Relaxed structures: SnGe3O8

In SnGe3O8, one Sn atom in 4 was replaced by Ga or Zr. All runs used one cell of 48 atoms, in which the atoms and the lattice relaxed.

SnGe3O8 (P2/m), relaxed in r2SCAN+D3(BJ):
{"group": "P2/m", "cell": {"a": 4.473, "b": 2.954, "c": 8.997, "beta": 90.34}, "sites": [["Ge", "1a", 0, 0, 0], ["Ge", "2n", 0.4995, 0.5, 0.7615], ["O", "2m", 0.3039, 0, 0.8547], ["O", "2m", 0.3146, 0, 0.3324], ["O", "2n", 0.1922, 0.5, 0.0942], ["O", "2n", 0.2134, 0.5, 0.6073], ["Sn", "1c", 0, 0, 0.5]]}

SnGe3O8 (P2/m), relaxed in HSE12:
{"group": "P2/m", "cell": {"a": 4.467, "b": 2.941, "c": 8.98, "beta": 90.34}, "sites": [["Ge", "1a", 0, 0, 0], ["Ge", "2n", 0.4994, 0.5, 0.7614], ["O", "2m", 0.3043, 0, 0.8546], ["O", "2m", 0.3157, 0, 0.3326], ["O", "2n", 0.1919, 0.5, 0.0941], ["O", "2n", 0.2122, 0.5, 0.6073], ["Sn", "1c", 0, 0, 0.5]]}

Ga substituting for Sn in SnGe3O8 (P2/m), 1 in 4, relaxed in r2SCAN:
{"group": "C2/m", "cell": {"a": 8.958, "b": 11.754, "c": 10.021, "beta": 116.02}, "sites": [["Ga", "2c", 0, 0, 0.5], ["Ge", "4e", 0.25, 0.25, 0], ["Ge", "4i", 0.2499, 0, 0.0017], ["Ge", "8j", 0.1169, 0.1245, 0.242], ["Ge", "8j", 0.1218, 0.376, 0.2418], ["O", "4i", 0.0254, 0.5, 0.8535], ["O", "4i", 0.0258, 0, 0.8566], ["O", "4i", 0.2388, 0, 0.6644], ["O", "4i", 0.2402, 0.5, 0.6688], ["O", "8j", 0.0256, 0.2502, 0.8533], ["O", "8j", 0.0508, 0.1188, 0.394], ["O", "8j", 0.0523, 0.3734, 0.3935], ["O", "8j", 0.2, 0.1255, 0.0949], ["O", "8j", 0.2004, 0.3753, 0.0938], ["O", "8j", 0.2419, 0.2503, 0.6664], ["Sn", "2d", 0, 0.5, 0.5], ["Sn", "4h", 0, 0.2449, 0.5]]}

Ga substituting for Sn in SnGe3O8 (P2/m), 1 in 4, relaxed in PBEsol:
{"group": "C2/m", "cell": {"a": 8.994, "b": 11.806, "c": 10.054, "beta": 116.05}, "sites": [["Ga", "2c", 0, 0, 0.5], ["Ge", "4e", 0.25, 0.25, 0], ["Ge", "4i", 0.2499, 0, 0.0019], ["Ge", "8j", 0.1168, 0.1246, 0.2422], ["Ge", "8j", 0.1219, 0.3761, 0.2419], ["O", "4i", 0.025, 0.5, 0.8534], ["O", "4i", 0.0254, 0, 0.8566], ["O", "4i", 0.2389, 0, 0.664], ["O", "4i", 0.2405, 0.5, 0.6687], ["O", "8j", 0.0252, 0.2503, 0.8532], ["O", "8j", 0.0504, 0.1187, 0.3943], ["O", "8j", 0.052, 0.3734, 0.3937], ["O", "8j", 0.2004, 0.1255, 0.0951], ["O", "8j", 0.2008, 0.3753, 0.0938], ["O", "8j", 0.2421, 0.2503, 0.6663], ["Sn", "2d", 0, 0.5, 0.5], ["Sn", "4h", 0, 0.245, 0.5]]}

Ga substituting for Sn in SnGe3O8 (P2/m), 1 in 4, relaxed in r2SCAN+D3(BJ):
{"group": "C2/m", "cell": {"a": 8.933, "b": 11.736, "c": 9.995, "beta": 116.03}, "sites": [["Ga", "2c", 0, 0, 0.5], ["Ge", "4e", 0.25, 0.25, 0], ["Ge", "4i", 0.25, 0, 0.0018], ["Ge", "8j", 0.1169, 0.1245, 0.2419], ["Ge", "8j", 0.122, 0.376, 0.2418], ["O", "4i", 0.0253, 0.5, 0.8535], ["O", "4i", 0.0259, 0, 0.8567], ["O", "4i", 0.2383, 0, 0.6642], ["O", "4i", 0.2399, 0.5, 0.669], ["O", "8j", 0.0256, 0.2502, 0.8535], ["O", "8j", 0.0509, 0.1188, 0.3939], ["O", "8j", 0.0525, 0.3734, 0.3934], ["O", "8j", 0.2001, 0.1255, 0.0951], ["O", "8j", 0.2005, 0.3753, 0.0939], ["O", "8j", 0.2417, 0.2503, 0.6663], ["Sn", "2d", 0, 0.5, 0.5], ["Sn", "4h", 0, 0.2449, 0.5]]}

Zr substituting for Sn in SnGe3O8 (P2/m), 1 in 4, relaxed in r2SCAN:
{"group": "C2/m", "cell": {"a": 8.992, "b": 11.835, "c": 10.08, "beta": 116.2}, "sites": [["Ge", "4e", 0.25, 0.25, 0], ["Ge", "4i", 0.2487, 0, 0.999], ["Ge", "8j", 0.1174, 0.3753, 0.2371], ["Ge", "8j", 0.1201, 0.1257, 0.238], ["O", "4i", 0.0241, 0, 0.8551], ["O", "4i", 0.0275, 0.5, 0.8562], ["O", "4i", 0.2408, 0.5, 0.6682], ["O", "4i", 0.2443, 0, 0.6697], ["O", "8j", 0.0249, 0.2506, 0.8557], ["O", "8j", 0.0531, 0.3751, 0.3928], ["O", "8j", 0.0537, 0.1259, 0.3903], ["O", "8j", 0.2011, 0.1253, 0.0938], ["O", "8j", 0.2022, 0.3751, 0.0947], ["O", "8j", 0.2403, 0.2489, 0.6682], ["Sn", "2d", 0, 0.5, 0.5], ["Sn", "4h", 0, 0.2502, 0.5], ["Zr", "2c", 0, 0, 0.5]]}

Zr substituting for Sn in SnGe3O8 (P2/m), 1 in 4, relaxed in PBEsol:
{"group": "C2/m", "cell": {"a": 9.028, "b": 11.881, "c": 10.11, "beta": 116.26}, "sites": [["Ge", "4e", 0.25, 0.25, 0], ["Ge", "4i", 0.2486, 0, 0.999], ["Ge", "8j", 0.1176, 0.3754, 0.2374], ["Ge", "8j", 0.1201, 0.1257, 0.2381], ["O", "4i", 0.0235, 0, 0.8554], ["O", "4i", 0.0269, 0.5, 0.8561], ["O", "4i", 0.2409, 0.5, 0.6681], ["O", "4i", 0.2438, 0, 0.6687], ["O", "8j", 0.0243, 0.2506, 0.8557], ["O", "8j", 0.053, 0.3749, 0.3932], ["O", "8j", 0.0532, 0.125, 0.3905], ["O", "8j", 0.2018, 0.1254, 0.0941], ["O", "8j", 0.2031, 0.3752, 0.0951], ["O", "8j", 0.2405, 0.2489, 0.6678], ["Sn", "2d", 0, 0.5, 0.5], ["Sn", "4h", 0, 0.2498, 0.5], ["Zr", "2c", 0, 0, 0.5]]}

Zr substituting for Sn in SnGe3O8 (P2/m), 1 in 4, relaxed in r2SCAN+D3(BJ):
{"group": "C2/m", "cell": {"a": 8.966, "b": 11.817, "c": 10.055, "beta": 116.19}, "sites": [["Ge", "4e", 0.25, 0.25, 0], ["Ge", "4i", 0.2487, 0, 0.9989], ["Ge", "8j", 0.1174, 0.3753, 0.2371], ["Ge", "8j", 0.1202, 0.1257, 0.2379], ["O", "4i", 0.0242, 0, 0.8551], ["O", "4i", 0.0276, 0.5, 0.8563], ["O", "4i", 0.2405, 0.5, 0.6683], ["O", "4i", 0.2441, 0, 0.6699], ["O", "8j", 0.025, 0.2506, 0.8558], ["O", "8j", 0.0533, 0.375, 0.3928], ["O", "8j", 0.0541, 0.1259, 0.3903], ["O", "8j", 0.2009, 0.1253, 0.0938], ["O", "8j", 0.2021, 0.3751, 0.0947], ["O", "8j", 0.24, 0.2489, 0.6683], ["Sn", "2d", 0, 0.5, 0.5], ["Sn", "4h", 0, 0.2502, 0.5], ["Zr", "2c", 0, 0, 0.5]]}

Zr substituting for Sn in SnGe3O8 (P2/m), 1 in 4, relaxed in HSE12:
{"group": "C2/m", "cell": {"a": 8.952, "b": 11.769, "c": 10.035, "beta": 116.19}, "sites": [["Ge", "4e", 0.25, 0.25, 0], ["Ge", "4i", 0.2488, 0, 0.999], ["Ge", "8j", 0.1174, 0.3753, 0.2372], ["Ge", "8j", 0.12, 0.1257, 0.238], ["O", "4i", 0.0242, 0, 0.8548], ["O", "4i", 0.0273, 0.5, 0.856], ["O", "4i", 0.241, 0.5, 0.6681], ["O", "4i", 0.2444, 0, 0.6698], ["O", "8j", 0.0248, 0.2505, 0.8555], ["O", "8j", 0.0528, 0.3751, 0.3928], ["O", "8j", 0.0536, 0.1261, 0.3905], ["O", "8j", 0.2009, 0.1253, 0.0937], ["O", "8j", 0.2019, 0.3751, 0.0944], ["O", "8j", 0.2406, 0.249, 0.6682], ["Sn", "2d", 0, 0.5, 0.5], ["Sn", "4h", 0, 0.2503, 0.5], ["Zr", "2c", 0, 0, 0.5]]}
